Relaxed structures: CoPt3Ge2Si2

One point defect at a time was put into CoPt3Ge2Si2: Co-on-Si antisite (6-fold site); Pt-on-Co antisite. The perfect cell has 32 atoms. Its lattice was held, and the atoms relaxed.

A neutral Co-on-Si antisite (6-fold site) in CoPt3Ge2Si2 (Pm), 32-atom cell, spin-polarized, relaxed in PBEsol:
32
Lattice="-5.4714 0 5.9387 5.5391 0 6.0027 -5.5052 7.1003 -0.032" pbc="T T T"
Co -2.72 1.775 1.774
Co -2.726 5.318 1.78
Ge -4.368 7.094 2.378
Ge -4.517 3.433 2.472
Si -1.035 1.775 3.418
Si -6.553 5.316 3.388
Si -1.048 5.334 3.42
Pt -2.674 0.01 4.04
Pt -2.674 3.54 4.04
Pt -2.657 7.071 4.068
Pt -5.526 7.075 4.746
Pt -0.021 3.575 4.778
Pt -5.496 3.67 4.858
Ge -3.681 1.775 5.529
Ge 1.909 1.775 5.531
Ge -9.144 5.316 5.526
Ge -3.638 5.335 5.558
Si -7.278 3.554 6.521
Si -1.777 -0.001 6.55
Si -1.777 3.551 6.55
Si -1.773 7.096 6.553
Pt -0.065 1.775 6.999
Pt -5.56 1.775 7.114
Pt -5.552 5.373 7.146
Pt -0.046 5.277 7.178
Co -2.678 1.775 7.74
Co -2.692 5.332 7.751
Ge -4.334 3.556 8.349
Ge 1.022 0.117 8.474
Co -0.88 1.775 9.416
Pt -2.623 3.58 10.039
Pt -5.463 6.98 10.829

A neutral Pt-on-Co antisite in CoPt3Ge2Si2 (Pm), 32-atom cell, relaxed in PBEsol:
32
Lattice="-5.4714 0 5.9387 5.5391 0 6.0027 -5.5052 7.1003 -0.032" pbc="T T T"
Co -2.706 1.775 1.811
Co -2.726 5.319 1.805
Ge -4.365 3.555 2.366
Ge -4.45 7.045 2.429
Si -1.029 1.775 3.431
Si -6.551 5.317 3.387
Si -1.045 5.333 3.419
Pt -8.165 7.096 4.022
Pt -2.659 3.554 4.054
Pt -2.676 7.08 4.078
Pt -0.007 0.004 4.817
Pt -0.007 3.546 4.817
Pt -5.534 3.584 4.802
Ge -3.747 1.775 5.426
Ge -9.151 5.331 5.527
Ge 1.891 1.775 5.582
Ge -3.646 5.32 5.559
Si -7.285 3.55 6.545
Si -1.76 3.623 6.497
Si -7.266 7.028 6.465
Si 3.725 0 6.609
Pt -5.574 1.775 7.11
Pt 0.002 1.775 7.129
Pt -5.577 5.343 7.097
Pt -0.071 5.308 7.129
Pt -2.676 1.775 7.777
Co -2.692 5.332 7.776
Ge -4.331 7.095 8.337
Ge -4.416 3.605 8.4
Si -0.912 1.775 9.46
Pt -2.643 3.57 10.049
Pt -5.5 7.066 10.773
